Relaxed structures: K2TeI4

In K2TeI4, every I atom was replaced by Cl or Br. Each began in the structure of K2TeI4, and the atoms and the lattice relaxed within its symmetry.

K2TeI4 (I4/mmm), relaxed in LDA (VASP):
{"group": "I4/mmm", "cell": {"a": 8.03, "c": 8.549}, "sites": [["I", "8h", 0.241, 0.241, 0.5], ["K", "4d", 0, 0.5, 0.25], ["Te", "2a", 0, 0, 0]]}

K2TeI4 (I4/mmm), relaxed in BEEF-vdW (VASP):
{"group": "I4/mmm", "cell": {"a": 8.486, "c": 9.252}, "sites": [["I", "8h", 0.2483, 0.2483, 0.5], ["K", "4d", 0, 0.5, 0.25], ["Te", "2a", 0, 0, 0]]}

K2TeI4 (I4/mmm), relaxed in rSCAN (GPAW):
{"group": "I4/mmm", "cell": {"a": 8.347, "c": 9.072}, "sites": [["I", "8h", 0.2475, 0.2475, 0.5], ["K", "4d", 0, 0.5, 0.25], ["Te", "2a", 0, 0, 0]]}

K2TeCl4 (I4/mmm), relaxed in PBEsol (our DFT code):
{"group": "I4/mmm", "cell": {"a": 7.261, "c": 8.127}, "sites": [["Cl", "8h", 0.2475, 0.2475, 0.5], ["K", "4d", 0, 0.5, 0.25], ["Te", "2a", 0, 0, 0]]}

K2TeCl4 (I4/mmm), relaxed in BEEF-vdW (VASP):
{"group": "I4/mmm", "cell": {"a": 7.508, "c": 8.354}, "sites": [["Cl", "8h", 0.2485, 0.2485, 0], ["K", "4d", 0, 0.5, 0.25], ["Te", "2a", 0, 0, 0]]}

K2TeCl4 (I4/mmm), relaxed in rSCAN (GPAW):
{"group": "I4/mmm", "cell": {"a": 7.296, "c": 8.077}, "sites": [["Cl", "8h", 0.2482, 0.2482, 0.5], ["K", "4d", 0, 0.5, 0.25], ["Te", "2a", 0, 0, 0]]}

K2TeCl4 (I4/mmm), relaxed in LDA (CP2K):
{"group": "I4/mmm", "cell": {"a": 7.084, "c": 7.779}, "sites": [["Cl", "8h", 0.2404, 0.2404, 0.5], ["K", "4d", 0, 0.5, 0.25], ["Te", "2a", 0, 0, 0]]}

K2TeBr4 (I4/mmm), relaxed in LDA (VASP):
{"group": "I4/mmm", "cell": {"a": 7.446, "c": 8.051}, "sites": [["Br", "8h", 0.2403, 0.2403, 0.5], ["K", "4d", 0, 0.5, 0.25], ["Te", "2a", 0, 0, 0]]}

K2TeBr4 (I4/mmm), relaxed in BEEF-vdW (VASP):
{"group": "I4/mmm", "cell": {"a": 7.907, "c": 8.728}, "sites": [["Br", "8h", 0.2493, 0.2493, 0.5], ["K", "4d", 0, 0.5, 0.25], ["Te", "2a", 0, 0, 0]]}

K2TeBr4 (I4/mmm), relaxed in rSCAN (GPAW):
{"group": "I4/mmm", "cell": {"a": 7.708, "c": 8.472}, "sites": [["Br", "8h", 0.2468, 0.2468, 0.5], ["K", "4d", 0, 0.5, 0.25], ["Te", "2a", 0, 0, 0]]}

K2TeBr4 (I4/mmm), held on the lattice of K2TeI4, relaxed in r2SCAN (our DFT code):
{"group": "I4/mmm", "cell": {"a": 8.347, "c": 9.064}, "sites": [["Br", "8h", 0.2362, 0.2362, 0], ["K", "4d", 0, 0.5, 0.25], ["Te", "2a", 0, 0, 0]]}

K2TeBr4 (I4/mmm), held on the lattice of K2TeI4, relaxed in PBEsol (our DFT code):
{"group": "I4/mmm", "cell": {"a": 8.19, "c": 8.949}, "sites": [["Br", "8h", 0.2387, 0.2387, 0], ["K", "4d", 0, 0.5, 0.25], ["Te", "2a", 0, 0, 0]]}

K2TeBr4 (I4/mmm), held on the lattice of K2TeI4, relaxed in BEEF-vdW (VASP):
{"group": "I4/mmm", "cell": {"a": 8.486, "c": 9.251}, "sites": [["Br", "8h", 0.2359, 0.2359, 0], ["K", "4d", 0, 0.5, 0.25], ["Te", "2a", 0, 0, 0]]}

K2TeBr4 (I4/mmm), held on the lattice of K2TeI4, relaxed in rSCAN (GPAW):
{"group": "I4/mmm", "cell": {"a": 8.348, "c": 9.072}, "sites": [["Br", "8h", 0.2356, 0.2356, 0], ["K", "4d", 0, 0.5, 0.25], ["Te", "2a", 0, 0, 0]]}

K2TeBr4 (I4/mmm), held on the lattice of K2TeI4, relaxed in LDA (CP2K):
{"group": "I4/mmm", "cell": {"a": 8.069, "c": 8.6}, "sites": [["Br", "8h", 0.2437, 0.2437, 0], ["K", "4d", 0, 0.5, 0.25], ["Te", "2a", 0, 0, 0]]}
